Crystal record: Lu6Fe7Cu16 (Fm-3m)

The starting structure is that of Tm6Cu16Al7 (Fm-3m), with Al replaced by Fe, and Tm replaced by Lu.

VASP relaxed the atoms and the lattice in PBE, with PBE PAW potentials (Fe_pv, Cu, Lu_3), a 520 eV cutoff, Gaussian smearing of 0.1 eV and 4×4×4 k-points along the computed cell's own vectors. The spins are collinear and spin–orbit coupling is left out, so no moment has an orbital part. An atom's moment is the part within a sphere round it, so the atoms' moments needn't add up to the cell's. In a test, such moments on V to Ni lay typically 0.2 to 0.4 μB from measured ordered moments. In a test, a search of spin orders like the one below ended with antiparallel spins for three in four known antiferromagnets, and with parallel ones for seven in eight ferromagnets.

Computing times, on virtual CPUs of a shared Intel Xeon server
Method | k-points | Work | Runs | Total CPU time
PBE (VASP) | 4×4×4 | 1 cell of 29 atoms, relaxed | 5 | 10 h
A total includes any relaxation, mostly from another method's geometry, and further runs for band edges, spin states, other properties or references, whose cells and meshes can differ.

The PBE formation energy is against the pure elements, each relaxed by the same method, and has no fitted corrections. In a test on known compounds, such values lay typically 0.05 eV per atom from measured enthalpies, and over 0.18 in one case of ten. It doesn't show whether the crystal is stable against other compounds.

Net spin moment of the 29-atom cell: PBE gives 15.57 μB
Formation energy: PBE gives −0.065 eV/atom
Volume: PBE gives 14.91 Å³ per atom

In PBE the state given has parallel spins, and no gap or one of under 0.1 eV. Its spins started with sizes of 3 μB on Fe. The crystal was first relaxed from a start with parallel spins, and two other patterns of signs were then tried at that geometry. The first state is the one given. The nearest other had antiparallel spins that don't cancel, with a net moment of 10.73 μB for this cell, and lay 28 meV per atom of Fe above it. An order that wasn't tried may lie lower. The relaxation kept the symmetry of the atoms and their starting spins. Any distortions of under 0.02 Å were then averaged out.

The crystal is cubic, Fm-3m (No. 225), with a = 12.005 Å. These and the sites are of the conventional cell, and the computed one has 29 atoms.

Element | Site | Position | Spin moment in PBE (μB)
Fe | 24d | 0, 1/4, 1/4 | 2.37
Fe | 4b | 0, 0, 1/2 | 2.73
Cu | 32f | 0.1736, 0.1736, 0.1736 | 0.06
Cu | 32f | 0.1202, 0.1202, 0.3798 | 0.03
Lu | 24e | 0, 0, 0.2108 | −0.23